Hexagonal MgV4InN2 from first principles

This crystal was built from MgTi4InN2 (P-6m2) by replacing Ti by V.

How was it computed?
Our DFT code relaxed the cell in r2SCAN, with our DFT code's soft PAW datasets, plane waves to 500 eV, Gaussian smearing of 0.1 eV. A copy was also relaxed with PBEsol (our DFT code).

Computing times, on virtual CPUs of a shared AMD EPYC server
Method | k-points | One run
r2SCAN (our DFT code) | 14×14×3 | 34 s on 1 CPU
PBEsol (our DFT code) | 14×14×3 | 30 s on 1 CPU
MS-B86bl (VASP) | 14×14×3 | not given
r2SCAN+SOC (our DFT code) | 14×14×3 | 90 s on 1 CPU
HSE06 (our DFT code) | 11×11×3 | 52 s on 4 CPUs
PBEsol+DMFT (w2dynamics) | 18×18×4 | not given
One run is the wall time to compute the 8-atom cell from scratch, at fixed geometry with those k-points, plus any analysis of its bands, orbitals and charges, which differs between methods. DMFT's k-points and times are for primitive cells, which can have fewer atoms, and one run covers its bands and all the iterations of its loop.

The resistivity is only the part that phonons cause in a perfect, ordered crystal, by the Boltzmann equation with harmonic phonons and no thermal expansion. In tests, half of 74 compounds measured 1.1 to 2 times r2SCAN's value, or 1.2 to 2.1 times PBEsol's, in part from their defects. A quarter measured more, carbides often several times as much, and a few about a third less than was computed. With a mean free path under about 3 nm a real metal's resistivity begins to saturate. That is left out, and may be why PBEsol puts titanium's and vanadium's about 25% high. Vanadium's is 60% high in r2SCAN, which makes its coupling too strong. The mean over directions is the inverse of the mean conductivity, and is near a polycrystal's value.

What does the calculation predict?
Property | r2SCAN | PBEsol
Formation energy (eV/atom) | −0.659 | −0.691
Volume per atom (Å³) | 12.91 | 12.71
Resistivity from phonons at 300 K (mean over directions), in μΩ cm | 43.0 | 32.1
Bulk modulus (GPa) | n/a | 145

It has no band gap in r2SCAN, and the states at the Fermi level are mainly V d. It has none in HSE06 either. Dynamical mean-field theory (PBEsol+DMFT in w2dynamics; U = 5.8 eV and J = 0.64 eV on V d; a static U of 6 eV on N p) describes the paramagnet at 600 K. Such results depend on U and J, and some true Mott insulators stay metals. The paramagnet is a Fermi liquid. It has a mass enhancement of 1.4 and no large unscreened d moment.

What is known of its stability?
At 0 K, r2SCAN finds no imaginary vibration in a supercell of 400 atoms.

Where are the atoms?
data_MgV4InN2
_symmetry_space_group_name_H-M 'P-6m2'
_symmetry_Int_Tables_number 187
_cell_length_a 2.958
_cell_length_b 2.958
_cell_length_c 13.629
_cell_angle_alpha 90
_cell_angle_beta 90
_cell_angle_gamma 120
loop_
_atom_site_label
_atom_site_fract_x
_atom_site_fract_y
_atom_site_fract_z
N1 0.3333 0.6667 0.2515
Mg1 0.6667 0.3333 0
V1 0.6667 0.3333 0.3287
V2 0 0 0.1769
In1 0 0 0.5